Computed properties of IrSnSe4 (P2/m)

This crystal was modelled from IrSnS4 (P2/m) by replacing S by Se.

How was it computed?
r2SCAN+D3(BJ): meta-GGA DFT (our DFT code), gave the structure
HSE06+D3(BJ): hybrid DFT (our DFT code), relaxed for itself
rVV10: plane-wave DFT (our DFT code), relaxed for itself

Computing times, on virtual CPUs of a shared AMD EPYC server
Method | k-points | One run
r2SCAN+D3(BJ) (our DFT code) | 6×10×7 | 90 s on 1 CPU
r2SCAN+D3(BJ) (GPAW) | 6×10×7 | not given
rVV10 (our DFT code) | 6×10×7 | 61 s on 1 CPU
MS0 (VASP) | 6×10×7 | not given
r2SCAN+D3(BJ)-ATM (our DFT code) | 6×10×7 | 63 s on 1 CPU
HSE06+D3(BJ) (our DFT code) | 5×8×6 | 60 s on 4 CPUs
RPA@r2SCAN (VASP) | n/a | not given
One run is the wall time to compute the 6-atom cell from scratch, at fixed geometry with those k-points, plus any analysis of its bands, orbitals and charges, which differs between methods. The RPA's time for a cell covers about twenty starts of its program, on the primitive cell and several k-meshes, which count as one run.

HSE06+D3(BJ) (our DFT code): In tests on layered crystals, this functional made a layer's own lattice about 1% too small, and put the layers about 3% too close. HSE06+D3(BJ) tends to make a metal's bands too wide and its moments too large, so a GGA is often nearer to measurement. The density of states is a broadened average over interpolated bands, and can be 20% or more from the value at the Fermi level itself.

Where are the atoms?
data_IrSnSe4
_symmetry_space_group_name_H-M 'P2/m'
_symmetry_Int_Tables_number 10
_cell_length_a 5.273
_cell_length_b 3.785
_cell_length_c 6.665
_cell_angle_alpha 90
_cell_angle_beta 90.79
_cell_angle_gamma 90
loop_
_atom_site_label
_atom_site_fract_x
_atom_site_fract_y
_atom_site_fract_z
Se1 0.2488 0 0.3563
Se2 0.7254 0.5 0.1954
Sn1 0 0 0
Ir1 0 0.5 0.5

What does the calculation predict?
Formation energy (eV/atom): r2SCAN+D3(BJ) gives −0.416, HSE06+D3(BJ) gives −0.445, rVV10 gives −0.317
Volume per atom (Å³): r2SCAN+D3(BJ) gives 22.17, HSE06+D3(BJ) gives 20.68, rVV10 gives 23.44
Density of states at E_F (states/eV per atom): r2SCAN+D3(BJ) gives 0.39, HSE06+D3(BJ) gives 0.25, rVV10 gives 0.45
Highest phonon at Γ (cm⁻¹): rVV10 gives 203

It has no band gap in r2SCAN+D3(BJ), and the states at the Fermi level are mainly Se p and Ir d. It has none in HSE06+D3(BJ) either.

What is known of its stability?
At 0 K, rVV10 finds no imaginary vibration at the zone centre. The RPA's numerical error is about 5 meV per atom in a crystal with a clear gap and 15 in one without, or at times three times that, so it doesn't resolve smaller differences. In RPA@r2SCAN (VASP), at the r2SCAN+D3(BJ) geometry, this crystal's formation energy from the elements is −0.381 eV/atom.